Relaxed structures: TaMoRuIr5

In TaMoRuIr5, every Ta atom was replaced by Ti, Nb or W. Each began in the structure of TaMoRuIr5, and the atoms and the lattice relaxed within its symmetry.

TiMoRuIr5 (Pmm2), relaxed in PBEsol (GPAW):
{"group": "Pmm2", "cell": {"a": 3.825, "b": 3.842, "c": 7.668}, "sites": [["Ir", "1b", 0, 0.5, 0.2531], ["Ir", "1b", 0, 0.5, 0.7478], ["Ir", "1c", 0.5, 0, 0.7484], ["Ir", "1d", 0.5, 0.5, 0.0004], ["Ir", "1d", 0.5, 0.5, 0.4995], ["Mo", "1a", 0, 0, 0.4955], ["Ru", "1c", 0.5, 0, 0.2551], ["Ti", "1a", 0, 0, 0.0002]]}

NbMoRuIr5 (Pmm2), relaxed in PBEsol (GPAW):
{"group": "Pmm2", "cell": {"a": 3.846, "b": 3.87, "c": 7.703}, "sites": [["Ir", "1b", 0, 0.5, 0.2543], ["Ir", "1b", 0, 0.5, 0.7465], ["Ir", "1c", 0.5, 0, 0.7471], ["Ir", "1d", 0.5, 0.5, 0.0005], ["Ir", "1d", 0.5, 0.5, 0.4992], ["Mo", "1a", 0, 0, 0.4949], ["Nb", "1a", 0, 0, 0.0012], ["Ru", "1c", 0.5, 0, 0.2561]]}

WMoRuIr5 (Pmm2), relaxed in PBEsol (GPAW):
{"group": "Pmm2", "cell": {"a": 3.835, "b": 3.859, "c": 7.671}, "sites": [["Ir", "1b", 0, 0.5, 0.25], ["Ir", "1b", 0, 0.5, 0.7501], ["Ir", "1c", 0.5, 0, 0.7503], ["Ir", "1d", 0.5, 0.5, 0.0005], ["Ir", "1d", 0.5, 0.5, 0.4992], ["Mo", "1a", 0, 0, 0.4964], ["Ru", "1c", 0.5, 0, 0.2503], ["W", "1a", 0, 0, 0.0032]]}
